Relaxed structures: Hf6GeAs2

Films of Hf6GeAs2 with (10-10) faces were cut to different thicknesses. Each has the bulk's composition, and bare surfaces. Indices refer to the conventional cell of the ordered crystal (P-62m). The in-plane lattice was held at the bulk's, and all atoms relaxed.

Hf6GeAs2 (P-62m), relaxed in PBEsol:
{"group": "P-62m", "cell": {"a": 7.183, "c": 3.776}, "sites": [["As", "2c", "1/3", "2/3", 0], ["Ge", "1b", 0, 0, 0.5], ["Hf", "3f", 0, 0.2549, 0], ["Hf", "3g", 0, 0.5919, 0.5]]}

The (10-10) surface of Hf6GeAs2 (P-62m), 12.4 Å film, relaxed in r2SCAN:
18
Lattice="7.2248 0 0 0 3.8148 0 0 0 24.299" pbc="T T F"
Hf 5.213 0 6.708
As 0.029 1.907 7.043
Hf 2.711 1.907 7.219
Ge 3.489 0 8.9
Hf 0.662 0 9.049
Hf 5.364 1.907 9.067
Hf 2.73 1.907 10.61
As 0.011 1.907 11.082
Hf 5.077 0 11.572
Hf 1.464 0 12.728
As 3.624 1.907 13.217
Hf 6.343 1.907 13.689
Hf 4.275 0 15.25
Hf 1.752 1.907 15.232
Ge 7.101 0 15.399
Hf 6.324 1.907 17.08
As 3.642 1.907 17.256
Hf 1.6 0 17.591

The (10-10) surface of Hf6GeAs2 (P-62m), 12.4 Å film, relaxed in PBEsol:
18
Lattice="7.1835 0 0 0 3.7758 0 0 0 24.299" pbc="T T F"
Hf 5.169 0 6.738
As 0.021 1.888 7.068
Hf 2.682 1.888 7.237
Ge 3.47 0 8.914
Hf 0.665 0 9.07
Hf 5.344 1.888 9.083
Hf 2.718 1.888 10.627
As 0.015 1.888 11.086
Hf 5.057 0 11.582
Hf 1.465 0 12.717
As 3.607 1.888 13.213
Hf 6.31 1.888 13.672
Hf 4.257 0 15.229
Hf 1.753 1.888 15.216
Ge 7.062 0 15.385
Hf 6.274 1.888 17.062
As 3.613 1.888 17.231
Hf 1.577 0 17.561

The (10-10) surface of Hf6GeAs2 (P-62m), 18.7 Å film, relaxed in r2SCAN:
27
Lattice="7.2248 0 0 0 3.8148 0 0 0 30.5208" pbc="T T F"
Hf 5.217 0 6.688
As 0.034 1.907 7.033
Hf 2.715 1.907 7.181
Ge 3.49 0 8.862
Hf 0.67 0 9.043
Hf 5.367 1.907 9.048
Hf 2.74 1.907 10.583
As 0.022 1.907 11.069
Hf 5.079 0 11.547
Hf 1.468 0 12.708
As 3.603 1.907 13.19
Hf 6.305 1.907 13.66
Hf 4.272 0 15.26
Ge 7.198 0 15.26
Hf 1.807 1.907 15.26
Hf 6.305 1.907 16.861
As 3.603 1.907 17.331
Hf 1.468 0 17.813
Hf 5.079 0 18.973
As 0.022 1.907 19.452
Hf 2.74 1.907 19.938
Hf 0.67 0 21.477
Hf 5.367 1.907 21.473
Ge 3.49 0 21.659
Hf 2.715 1.907 23.34
As 0.034 1.907 23.488
Hf 5.217 0 23.833

The (10-10) surface of Hf6GeAs2 (P-62m), 18.7 Å film, relaxed in PBEsol:
27
Lattice="7.1835 0 0 0 3.7758 0 0 0 30.5208" pbc="T T F"
Hf 5.174 0 6.738
As 0.026 1.888 7.078
Hf 2.686 1.888 7.22
Ge 3.468 0 8.897
Hf 0.671 0 9.083
Hf 5.344 1.888 9.082
Hf 2.725 1.888 10.617
As 0.023 1.888 11.09
Hf 5.055 0 11.575
Hf 1.465 0 12.717
As 3.587 1.888 13.202
Hf 6.27 1.888 13.659
Hf 4.247 0 15.26
Ge 7.157 0 15.26
Hf 1.809 1.888 15.26
Hf 6.27 1.888 16.862
As 3.587 1.888 17.319
Hf 1.465 0 17.804
Hf 5.055 0 18.946
As 0.023 1.888 19.431
Hf 2.725 1.888 19.903
Hf 0.671 0 21.438
Hf 5.344 1.888 21.439
Ge 3.468 0 21.624
Hf 2.686 1.888 23.301
As 0.026 1.888 23.443
Hf 5.174 0 23.783
